Magnetic moments of Na4FeO3 (Cc)

The starting structure is Materials Project mp-19026.

Method
VASP relaxed the atoms and the lattice in PBE+U, with PBE PAW potentials (O, Na_pv, Fe_pv), a 520 eV cutoff, Gaussian smearing of 0.05 eV, U = 5.3 eV on Fe d and 5×5×3 k-points along the computed cell's own vectors. r2SCAN was run once at that geometry, with no U, from the same starting spins. The spins are collinear and spin–orbit coupling is left out, so no moment has an orbital part. An atom's moment is the part within a sphere round it, so the atoms' moments needn't add up to the cell's. In a test, such moments on V to Ni lay typically 0.2 to 0.4 μB from measured ordered moments. In a test, a search of spin orders like the one below ended with antiparallel spins for three in four known antiferromagnets, and with parallel ones for seven in eight ferromagnets.

Computing times, on virtual CPUs of a shared server
Method | k-points | Work | Runs | Total CPU time
PBE+U (VASP) | 5×5×3 | 1 cell of 16 atoms, relaxed | 7 | 98 min
r2SCAN (VASP) | 5×5×3 | 1 cell of 16 atoms, fixed geometry | 1 | 31 min
A total includes any relaxation, mostly from another method's geometry, and further runs for band edges, spin states, other properties or references, whose cells and meshes can differ.

The PBE+U formation energy is against the pure elements, each relaxed by the same method but with no U on Fe. It includes the fitted corrections of Wang et al. (2021) that the Materials Project uses: −0.687 eV for each O and −2.256 eV for each Fe. In a test on known compounds, such values lay typically 0.05 eV per atom from measured enthalpies, and over 0.18 in one case of ten. It doesn't show whether the crystal is stable against other compounds.

Results
Property | Method and value
Net spin moment of the 16-atom cell | PBE+U gives 0.00 μB, r2SCAN gives 0.00 μB
Formation energy | PBE+U gives −1.551 eV/atom
Volume | PBE+U gives 15.47 Å³ per atom

In PBE+U the state given has antiparallel spins that cancel, and a gap at the computed k-points. Its spins started with sizes of 5 μB on Fe. The crystal was first relaxed from a start with parallel spins, and one other pattern of signs was then tried at that geometry. That lay 2 meV per atom of Fe below the first state, so it was relaxed in its turn and is the one given. The first had parallel spins, with a net moment of 8.00 μB for this cell. So small a difference leaves the true order open. The relaxation kept the symmetry of the atoms and their starting spins. Any distortions of under 0.02 Å were then averaged out.

Structure
The crystal is monoclinic (Cc). Its 16-atom cell in POSCAR format:
Na4FeO3
1.0
5.566 -2.9338 0.05
5.566 2.9338 0.05
-3.3475 0 7.5496
O Na Fe
6 8 2
Direct
0.8868 0.986 0.7974
0.3137 0.3163 0.6063
0.3163 0.3137 0.1063
0.986 0.8868 0.2974
0.6371 0.6582 0.3427
0.6582 0.6371 0.8427
0.2737 0.9541 0.9429
0.7276 0.0414 0.0348
0.9541 0.2737 0.4429
0.0938 0.5177 0.847
0.5177 0.0938 0.347
0.8679 0.551 0.1323
0.0414 0.7276 0.5348
0.551 0.8679 0.6323
0.6254 0.3307 0.7479
0.3307 0.6254 0.2479

Spin moments in μB, in the same order of atoms:
PBE+U: 0.09 0.08 −0.08 −0.09 −0.08 0.08 0.00 0.00 0.00 0.00 0.00 0.00 0.00 0.00 3.69 −3.69
r2SCAN: 0.16 0.15 −0.15 −0.16 −0.14 0.14 0.00 0.00 0.00 0.00 0.00 0.00 0.00 0.00 3.55 −3.55

Experiment
The measured formation enthalpy is −1.563 eV/atom at 298 K (quoted by Moosavi-Khoonsari, 2015; it is an enthalpy at finite temperature), while PBE+U gives −1.551 eV/atom.